Relaxed structures: Pd2B

In Pd2B, a fraction x of the Pd atoms was replaced by Pt. Every composition used one cell of 12 atoms with 8 of these sites, and the atoms and the lattice relaxed.

Pd2B (Pnnm), relaxed in optPBE-vdW (VASP):
{"group": "Pnnm", "cell": {"a": 4.751, "b": 5.203, "c": 3.172}, "sites": [["B", "2a", 0, 0, 0], ["Pd", "4g", 0.246, 0.8434, 0.5]]}

Pd7PtB4 (Cm), relaxed in PBEsol (our DFT code):
{"group": "Cm", "cell": {"a": 9.345, "b": 6.257, "c": 6.908, "beta": 132.18}, "sites": [["B", "2a", 0, 0.5, 0.0026], ["B", "2a", 0.4996, 0.5, 0.9947], ["B", "4b", 0.4994, 0.2511, 0.5012], ["Pd", "2a", 0.0444, 0, 0.338], ["Pd", "2a", 0.0478, 0.5, 0.3484], ["Pd", "2a", 0.4537, 0, 0.6576], ["Pd", "4b", 0.2016, 0.2507, 0.1564], ["Pd", "4b", 0.2986, 0.2494, 0.8446], ["Pt", "2a", 0.4555, 0.5, 0.6545]]}

Pd3Pt5B4 (Cm), relaxed in PBEsol (our DFT code):
{"group": "Cm", "cell": {"a": 8.884, "b": 6.4, "c": 6.899, "beta": 128.95}, "sites": [["B", "2a", 0.2436, 0, 0.4965], ["B", "2a", 0.2531, 0.5, 0.5011], ["B", "4b", 0.2527, 0.2516, 0.0012], ["Pd", "2a", 0.0419, 0.5, 0.8345], ["Pd", "2a", 0.049, 0, 0.8448], ["Pd", "2a", 0.4557, 0, 0.1604], ["Pt", "2a", 0.4512, 0.5, 0.159], ["Pt", "4b", 0.2059, 0.2517, 0.6616], ["Pt", "4b", 0.2942, 0.2487, 0.3391]]}

Pd3Pt5B4 (Cm), relaxed in optPBE-vdW (VASP):
{"group": "Cm", "cell": {"a": 9.009, "b": 6.5, "c": 7.003, "beta": 128.55}, "sites": [["B", "2a", 0.2413, 0, 0.4948], ["B", "2a", 0.2539, 0.5, 0.5018], ["B", "4b", 0.2536, 0.2522, 0.0016], ["Pd", "2a", 0.0416, 0.5, 0.8332], ["Pd", "2a", 0.0504, 0, 0.8455], ["Pd", "2a", 0.4555, 0, 0.161], ["Pt", "2a", 0.4502, 0.5, 0.1588], ["Pt", "4b", 0.207, 0.2519, 0.6626], ["Pt", "4b", 0.293, 0.2486, 0.3383]]}

Pd3Pt5B4 (Cm), relaxed in r2SCAN+SOC (our DFT code):
{"group": "Cm", "cell": {"a": 8.846, "b": 6.456, "c": 6.918, "beta": 128.17}, "sites": [["B", "2a", 0.2413, 0, 0.4951], ["B", "2a", 0.2542, 0.5, 0.5018], ["B", "4b", 0.2538, 0.2524, 0.0015], ["Pd", "2a", 0.0419, 0.5, 0.8324], ["Pd", "2a", 0.0506, 0, 0.8458], ["Pd", "2a", 0.4553, 0, 0.1613], ["Pt", "2a", 0.4501, 0.5, 0.1601], ["Pt", "4b", 0.2069, 0.252, 0.6622], ["Pt", "4b", 0.2926, 0.2484, 0.338]]}

Pd3Pt5B4 (Cm), relaxed in HSE06 (our DFT code):
{"group": "Cm", "cell": {"a": 9.088, "b": 6.362, "c": 6.909, "beta": 129.62}, "sites": [["B", "2a", 0.2465, 0.5, 0.4979], ["B", "2a", 0.2569, 0, 0.505], ["B", "4b", 0.2471, 0.2517, 0.9987], ["Pd", "2a", 0.0461, 0, 0.8404], ["Pd", "2a", 0.4488, 0, 0.1535], ["Pd", "2a", 0.4564, 0.5, 0.1651], ["Pt", "2a", 0.051, 0.5, 0.8416], ["Pt", "4b", 0.207, 0.2491, 0.6605], ["Pt", "4b", 0.2931, 0.2513, 0.3391]]}

PdPt3B2 (Pm), relaxed in r2SCAN (our DFT code):
{"group": "Pm", "cell": {"a": 4.349, "b": 3.254, "c": 5.52, "beta": 90.99}, "sites": [["B", "1a", 0.9853, 0, 0.003], ["B", "1b", 0.5067, 0.5, 0.4969], ["Pd", "1b", 0.2479, 0.5, 0.8374], ["Pt", "1a", 0.2551, 0, 0.3367], ["Pt", "1a", 0.7485, 0, 0.6635], ["Pt", "1b", 0.7564, 0.5, 0.1624]]}

PdPt3B2 (Pm), relaxed in PBEsol (our DFT code):
{"group": "Pm", "cell": {"a": 4.343, "b": 3.231, "c": 5.462, "beta": 90.73}, "sites": [["B", "1a", 0.5052, 0, 0.4977], ["B", "1b", 0.9889, 0.5, 0.0024], ["Pd", "1a", 0.2501, 0, 0.8376], ["Pt", "1a", 0.7536, 0, 0.1616], ["Pt", "1b", 0.2519, 0.5, 0.3378], ["Pt", "1b", 0.7503, 0.5, 0.663]]}

Pt2B (Pnnm), relaxed in optPBE-vdW (VASP):
{"group": "Pnnm", "cell": {"a": 4.318, "b": 5.67, "c": 3.31}, "sites": [["B", "2a", 0, 0, 0], ["Pt", "4g", 0.2475, 0.836, 0.5]]}
